Relaxed structures: Sb2AsPO8

In a sheet of Sb2AsPO8, every O atom was replaced by S or Se. Each began in the structure of Sb2AsPO8, and the atoms and the in-plane lattice relaxed within its symmetry.

A sheet of Sb2AsPO8, relaxed in r2SCAN+D4 (VASP):
12
Lattice="-6.8314 0 0 0 -4.7878 0 0 0 16.2023" pbc="T T F"
Sb -5.124 -1.123 6.469
O -2.959 -1.04 6.711
O -0.457 -1.04 6.711
O -5.124 -4.009 7.08
P -1.708 -1.384 7.495
O -1.708 -2.909 7.849
O -5.124 -1.728 8.371
As -5.124 -3.414 8.704
O -1.708 -0.728 8.917
O -6.456 -3.836 9.604
O -3.791 -3.836 9.604
Sb -1.708 -3.678 9.698

A sheet of Sb2AsPS8, unstable to distortion according to a learned potential, relaxed in r2SCAN (VASP):
12
Lattice="-8.5953 0 0 0 -5.7668 0 0 0 16.9573" pbc="T T F"
S -3.728 -1.167 6.488
S -0.57 -1.167 6.488
Sb -6.447 -1.291 7.02
S -6.447 -4.553 7.315
S -2.149 -3.898 7.607
P -2.149 -1.784 7.56
S -6.447 -1.762 9.39
As -6.447 -3.997 9.459
S -2.149 -1.271 9.569
Sb -2.149 -4.514 9.961
S -8.14 -4.599 10.606
S -4.753 -4.599 10.606

A sheet of Sb2AsPS8, unstable to distortion according to a learned potential, relaxed in PBEsol (GPAW):
12
Lattice="-8.5341 0 0 0 -5.6502 0 0 0 16.9573" pbc="T T F"
S -3.718 -1.169 6.481
S -0.55 -1.169 6.481
Sb -6.401 -1.268 7.021
S -6.401 -4.379 7.302
S -2.134 -3.928 7.581
P -2.134 -1.814 7.562
S -6.401 -1.614 9.409
As -6.401 -3.854 9.46
S -2.134 -1.335 9.585
Sb -2.134 -4.421 9.958
S -8.111 -4.475 10.613
S -4.69 -4.475 10.613

A sheet of Sb2AsPS8, unstable to distortion according to a learned potential, relaxed in r2SCAN+D4 (VASP):
12
Lattice="-8.5611 0 0 0 -5.7239 0 0 0 16.9573" pbc="T T F"
S -3.715 -1.157 6.497
S -0.566 -1.157 6.497
Sb -6.421 -1.285 7.011
S -6.421 -4.501 7.305
S -2.14 -3.89 7.61
P -2.14 -1.782 7.57
As -6.421 -3.957 9.448
S -6.421 -1.728 9.385
S -2.14 -1.28 9.578
Sb -2.14 -4.476 9.97
S -8.108 -4.565 10.598
S -4.734 -4.565 10.598

A sheet of Sb2AsPSe8, unstable to distortion according to a learned potential, relaxed in r2SCAN (VASP):
12
Lattice="-8.9894 0 0 0 -6.1111 0 0 0 17.2066" pbc="T T F"
Se -3.947 -1.356 6.452
Se -0.547 -1.356 6.452
Sb -6.742 -1.226 7.118
Se -6.742 -4.7 7.348
Se -2.247 -4.303 7.647
P -2.247 -2.02 7.637
As -6.742 -4.094 9.631
Se -6.742 -1.7 9.621
Se -2.247 -1.477 9.799
Sb -2.247 -4.94 10.135
Se -8.569 -4.748 10.871
Se -4.915 -4.748 10.871

A sheet of Sb2AsPSe8, unstable to distortion according to a learned potential, relaxed in PBEsol (GPAW):
12
Lattice="-8.9291 0 0 0 -5.9883 0 0 0 17.2066" pbc="T T F"
Se -3.923 -1.267 6.537
Se -0.542 -1.267 6.537
Sb -6.697 -1.196 7.151
Se -6.697 -4.51 7.259
Se -2.232 -4.302 7.605
P -2.232 -2.03 7.706
As -6.697 -3.952 9.554
Se -6.697 -1.564 9.674
Se -2.232 -1.554 9.881
Sb -2.232 -4.846 10.114
Se -8.511 -4.721 10.783
Se -4.883 -4.721 10.783

A sheet of Sb2AsPSe8, unstable to distortion according to a learned potential, relaxed in r2SCAN+D4 (VASP):
12
Lattice="-8.949 0 0 0 -6.065 0 0 0 17.2066" pbc="T T F"
Se -3.932 -1.352 6.462
Se -0.542 -1.352 6.462
Sb -6.712 -1.21 7.113
Se -6.712 -4.635 7.338
Se -2.237 -4.303 7.647
P -2.237 -2.027 7.648
As -6.712 -4.041 9.619
Se -6.712 -1.654 9.62
Se -2.237 -1.495 9.808
Sb -2.237 -4.91 10.14
Se -8.532 -4.705 10.863
Se -4.891 -4.705 10.863
